Relaxed structures: Ge3SSeTe

Films of Ge3SSeTe with (010) faces were cut to different thicknesses. Each has the bulk's composition, and bare surfaces. Indices refer to the conventional cell of the ordered crystal (Cm). The in-plane lattice was held at the bulk's, and all atoms relaxed.

Ge3SSeTe (Cm), relaxed in PBEsol (GPAW):
{"group": "Cm", "cell": {"a": 7.048, "b": 3.957, "c": 9.614, "beta": 90.98}, "sites": [["Ge", "2a", 0.0023, 0, 0.0145], ["Ge", "2a", 0.1729, 0.5, 0.3437], ["Ge", "2a", 0.3358, 0, 0.6433], ["S", "2a", 0.462, 0.5, 0.5006], ["Se", "2a", 0.3016, 0, 0.1848], ["Te", "2a", 0.1413, 0.5, 0.8341]]}

The (010) surface of Ge3SSeTe (Cm), 4.0 Å film, relaxed in PBEsol (GPAW):
12
Lattice="9.6158 -0.0004 0 -0.121 7.0463 0 0 0 14.9785" pbc="T T F"
Te 1.579 6.006 6.342
Ge 3.185 1.3 6.634
Se 7.935 1.352 6.636
Ge 6.165 5.797 6.636
Ge 9.423 3.502 6.825
S 4.792 3.772 6.954
S 4.853 0.249 8.024
Ge 9.362 7.025 8.154
Ge 6.226 2.274 8.342
Ge 3.125 4.823 8.344
Se 7.875 4.875 8.342
Te 1.64 2.483 8.636

The (010) surface of Ge3SSeTe (Cm), 5.9 Å film, relaxed in PBEsol (GPAW):
18
Lattice="9.6158 -0.0004 0 -0.121 7.0463 0 0 0 16.9569" pbc="T T F"
Te 1.545 6.117 6.412
Se 7.941 1.443 6.628
Ge 9.248 3.402 6.605
Ge 3.299 1.03 6.665
S 4.807 3.896 6.73
Ge 6.078 5.72 6.684
S 4.873 0.058 8.478
Ge 9.581 0.165 8.478
Te 1.639 2.502 8.478
Ge 6.291 2.504 8.478
Se 7.894 4.806 8.478
Ge 3.247 4.891 8.478
S 4.807 3.896 10.227
Ge 3.299 1.03 10.292
Se 7.941 1.443 10.329
Ge 6.078 5.72 10.273
Ge 9.248 3.402 10.352
Te 1.545 6.117 10.545

The (010) surface of Ge3SSeTe (Cm), 7.9 Å film, relaxed in PBEsol (GPAW):
24
Lattice="9.6158 -0.0004 0 -0.121 7.0463 0 0 0 18.9354" pbc="T T F"
Te 1.585 6.029 6.285
Se 7.872 1.394 6.52
Ge 3.31 1.172 6.684
Ge 9.279 3.51 6.679
S 4.844 3.766 6.734
Ge 6.129 5.805 6.746
Ge 9.487 0.028 8.098
Ge 3.196 4.8 8.21
S 4.857 0.184 8.298
Ge 6.252 2.357 8.265
Te 1.571 2.521 8.445
Se 7.899 4.846 8.42
Se 7.959 1.323 10.515
Te 1.511 6.044 10.49
S 4.796 3.707 10.637
Ge 3.257 1.277 10.725
Ge 6.192 5.88 10.67
Ge 9.426 3.551 10.838
S 4.905 0.243 12.201
Ge 6.19 2.281 12.189
Ge 3.25 4.696 12.252
Ge 9.218 7.033 12.257
Se 7.812 4.918 12.416
Te 1.646 2.506 12.651
